Relaxed structures: Nb3In

In Nb3In, every In atom was replaced by Ga, Sn, Tl or Pb. Each began in the structure of Nb3In, and the atoms and the lattice relaxed within its symmetry.

Nb3Tl (Pm-3n), unstable to distortion according to a learned potential, relaxed in PBEsol (VASP):
{"group": "Pm-3n", "cell": {"a": 5.277}, "sites": [["Nb", "6d", 0, 0.25, 0.5], ["Tl", "2a", 0, 0, 0]]}
